Relaxed structures: CrFeNi14

In CrFeNi14, one Ni atom in 28 (site 1 of 5) was replaced by Pd or Au. All runs used one cell of 32 atoms, in which the atoms and the lattice relaxed.

CrFeNi14 (P4/mmm), spin-polarized, relaxed in r2SCAN:
{"group": "P4/mmm", "cell": {"a": 4.956, "c": 7.006}, "sites": [["Cr", "1a", 0, 0, 0], ["Fe", "1c", 0.5, 0.5, 0], ["Ni", "1b", 0, 0, 0.5], ["Ni", "1d", 0.5, 0.5, 0.5], ["Ni", "2e", 0, 0.5, 0.5], ["Ni", "2f", 0, 0.5, 0], ["Ni", "8r", 0.2512, 0.2512, 0.2534]]}

CrFeNi14 (P4/mmm), spin-polarized, relaxed in PBEsol:
{"group": "P4/mmm", "cell": {"a": 4.915, "c": 6.936}, "sites": [["Cr", "1a", 0, 0, 0], ["Fe", "1c", 0.5, 0.5, 0], ["Ni", "1b", 0, 0, 0.5], ["Ni", "1d", 0.5, 0.5, 0.5], ["Ni", "2e", 0, 0.5, 0.5], ["Ni", "2f", 0, 0.5, 0], ["Ni", "8r", 0.2491, 0.2491, 0.249]]}

CrFeNi14 (P4/mmm), spin-polarized, relaxed in r2SCAN+rVV10:
{"group": "P4/mmm", "cell": {"a": 4.939, "c": 6.978}, "sites": [["Cr", "1a", 0, 0, 0], ["Fe", "1c", 0.5, 0.5, 0], ["Ni", "1b", 0, 0, 0.5], ["Ni", "1d", 0.5, 0.5, 0.5], ["Ni", "2e", 0, 0.5, 0.5], ["Ni", "2f", 0, 0.5, 0], ["Ni", "8r", 0.2511, 0.2511, 0.2532]]}

Pd substituting for Ni (site 1 of 5) in CrFeNi14 (P4/mmm), 1 in 28, spin-polarized, relaxed in r2SCAN:
{"group": "I4/mmm", "cell": {"a": 7.046, "c": 14.081}, "sites": [["Cr", "4e", 0, 0, 0.2488], ["Fe", "4d", 0, 0.5, 0.25], ["Ni", "2b", 0, 0, 0.5], ["Ni", "4c", 0, 0.5, 0], ["Ni", "8f", 0.25, 0.25, 0.25], ["Ni", "8h", 0.2455, 0.2455, 0.5], ["Ni", "16n", 0, 0.2501, 0.3765], ["Ni", "16n", 0, 0.2571, 0.1258], ["Pd", "2a", 0, 0, 0]]}

Pd substituting for Ni (site 1 of 5) in CrFeNi14 (P4/mmm), 1 in 28, spin-polarized, relaxed in PBEsol:
{"group": "I4/mmm", "cell": {"a": 6.981, "c": 13.938}, "sites": [["Cr", "4e", 0, 0, 0.2488], ["Fe", "4d", 0, 0.5, 0.25], ["Ni", "2b", 0, 0, 0.5], ["Ni", "4c", 0, 0.5, 0], ["Ni", "8f", 0.25, 0.25, 0.25], ["Ni", "8h", 0.2451, 0.2451, 0.5], ["Ni", "16n", 0, 0.2477, 0.3739], ["Ni", "16n", 0, 0.2542, 0.1277], ["Pd", "2a", 0, 0, 0]]}

Pd substituting for Ni (site 1 of 5) in CrFeNi14 (P4/mmm), 1 in 28, spin-polarized, relaxed in r2SCAN+rVV10:
{"group": "I4/mmm", "cell": {"a": 7.019, "c": 14.029}, "sites": [["Cr", "4e", 0, 0, 0.2488], ["Fe", "4d", 0, 0.5, 0.25], ["Ni", "2b", 0, 0, 0.5], ["Ni", "4c", 0, 0.5, 0], ["Ni", "8f", 0.25, 0.25, 0.25], ["Ni", "8h", 0.2455, 0.2455, 0.5], ["Ni", "16n", 0, 0.2499, 0.3764], ["Ni", "16n", 0, 0.2569, 0.1258], ["Pd", "2a", 0, 0, 0]]}

Au substituting for Ni (site 1 of 5) in CrFeNi14 (P4/mmm), 1 in 28, spin-polarized, relaxed in r2SCAN:
{"group": "I4/mmm", "cell": {"a": 7.06, "c": 14.116}, "sites": [["Au", "2a", 0, 0, 0], ["Cr", "4e", 0, 0, 0.2487], ["Fe", "4d", 0, 0.5, 0.25], ["Ni", "2b", 0, 0, 0.5], ["Ni", "4c", 0, 0.5, 0], ["Ni", "8f", 0.25, 0.25, 0.25], ["Ni", "8h", 0.243, 0.243, 0.5], ["Ni", "16n", 0, 0.2494, 0.3762], ["Ni", "16n", 0, 0.26, 0.1268]]}

Au substituting for Ni (site 1 of 5) in CrFeNi14 (P4/mmm), 1 in 28, spin-polarized, relaxed in PBEsol:
{"group": "I4/mmm", "cell": {"a": 6.993, "c": 13.99}, "sites": [["Au", "2a", 0, 0, 0], ["Cr", "4e", 0, 0, 0.2489], ["Fe", "4d", 0, 0.5, 0.25], ["Ni", "2b", 0, 0, 0.5], ["Ni", "4c", 0, 0.5, 0], ["Ni", "8f", 0.25, 0.25, 0.25], ["Ni", "8h", 0.2428, 0.2428, 0.5], ["Ni", "16n", 0, 0.2472, 0.3736], ["Ni", "16n", 0, 0.2565, 0.1287]]}

Au substituting for Ni (site 1 of 5) in CrFeNi14 (P4/mmm), 1 in 28, spin-polarized, relaxed in r2SCAN+rVV10:
{"group": "I4/mmm", "cell": {"a": 7.034, "c": 14.063}, "sites": [["Au", "2a", 0, 0, 0], ["Cr", "4e", 0, 0, 0.2487], ["Fe", "4d", 0, 0.5, 0.25], ["Ni", "2b", 0, 0, 0.5], ["Ni", "4c", 0, 0.5, 0], ["Ni", "8f", 0.25, 0.25, 0.25], ["Ni", "8h", 0.2431, 0.2431, 0.5], ["Ni", "16n", 0, 0.2493, 0.376], ["Ni", "16n", 0, 0.2598, 0.1268]]}
